InTaS2Se2 (P21/c)

The starting structure is that of MnSe2 (Pa-3), with half of the Se replaced by S and Mn replaced by equal parts of In and Ta in one ordered arrangement.

How was it computed?
The geometry is from PBEsol (420 eV cutoff) under symmetry constraints. Single-point runs followed with r2SCAN. Values from the machine-learned potential PET-OMAD-S follow a separate relaxation.

Computing times, on virtual CPUs of a shared Intel Xeon (Granite Rapids) server
Method | k-points | One run
PBEsol | 5×5×5 | 68 s on 2 CPUs
r2SCAN | 5×5×5 | 3.8 min on 1 CPU
PET-OMAD-S | n/a | under 1 s on 1 CPU
One run is the wall time to compute the 12-atom cell from scratch, at fixed geometry with those k-points, plus any analysis of its bands, orbitals and charges, which differs between methods.

The density of states is a broadened average over interpolated bands, and can be 20% or more from the value at the Fermi level itself. The formation energy's elemental references include the S8 molecule.

Where are the atoms?
The crystal is monoclinic (P21/c). Its primitive cell in extended XYZ format, in Å:
12
Lattice="6.2973 0 -0.324 0 6.344 0 -0.3227 0 6.3678" pbc="T T T"
S 0.684 3.986 5.545
S 5.129 0.814 3.682
S 5.29 2.358 0.498
S 0.846 5.53 2.361
Se 2.297 2.278 2.087
Se 3.839 5.45 0.773
Se 3.678 4.066 3.957
Se 2.136 0.894 5.271
In 0 0 0
In -0.161 3.172 3.184
Ta 2.987 0 3.022
Ta 3.149 3.172 -0.162

What does the calculation predict?
Property | Method and value
Formation energy (eV/atom) | PBEsol gives −0.517, PET-OMAD-S gives −0.523
Volume per atom (Å³) | PBEsol gives 21.14, PET-OMAD-S gives 21.14
Bulk modulus (GPa) | PET-OMAD-S gives 76
Density of states within 0.4 eV of E_F (states/eV per atom) | PBEsol gives 0.34, r2SCAN gives 0.26

It has no band gap in PBEsol, and the states at the Fermi level are mainly Ta d, Se p and S p.

What is known of its stability?
At 0 K, PET-OMAD-S finds no imaginary vibration at the zone centre.